MgAgLuB6 (Amm2)

MgAgLuB6 was derived from Mg2ScB6 (Cmmm; itself made from MgB2 by substitution) by replacing Sc by Y, then replacing Y by Lu, then replacing 50% of the Mg by Ag in an ordered pattern.

How was it computed?
Structure relaxed by PBEsol in the program VASP. Relaxed separately: the machine-learned potential PET-OMAD-S.

Computing times, on virtual CPUs of a shared server
Method | k-points | One run
PBEsol (VASP) | 10×9×10 | 4.1 min on 1 CPU
PET-OMAD-S | n/a | under 1 s on 1 CPU
One run is the wall time to compute the 9-atom cell from scratch, at fixed geometry with those k-points, plus any analysis of its bands, orbitals and charges, which differs between methods.

The density of states is a broadened average over interpolated bands, and can be 20% or more from the value at the Fermi level itself.

Where are the atoms?
data_MgAgLuB6
_symmetry_space_group_name_H-M 'Amm2'
_symmetry_Int_Tables_number 38
_cell_length_a 3.659
_cell_length_b 3.132
_cell_length_c 15.966
_cell_angle_alpha 90
_cell_angle_beta 90
_cell_angle_gamma 90
loop_
_atom_site_label
_atom_site_fract_x
_atom_site_fract_y
_atom_site_fract_z
B1 0.5 0 0.7222
B2 0.5 0 0.2777
B3 0.5 0 0.0565
B4 0.5 0 0.6132
B5 0.5 0 0.3856
B6 0.5 0 0.9432
Ag1 0 0 0.8335
Mg1 0 0 0.1693
Lu1 0 0 0.4988

What does the calculation predict?
Formation energy (eV/atom): PBEsol gives −0.140, PET-OMAD-S gives −0.076
Volume per atom (Å³): PBEsol gives 10.17, PET-OMAD-S gives 10.09
Bulk modulus (GPa): PET-OMAD-S gives 159
Density of states within 0.4 eV of E_F (states/eV per atom): PBEsol gives 0.26

It has no band gap in PBEsol.

What is known of its stability?
At 0 K, PET-OMAD-S finds no imaginary vibration in a supercell of 72 atoms.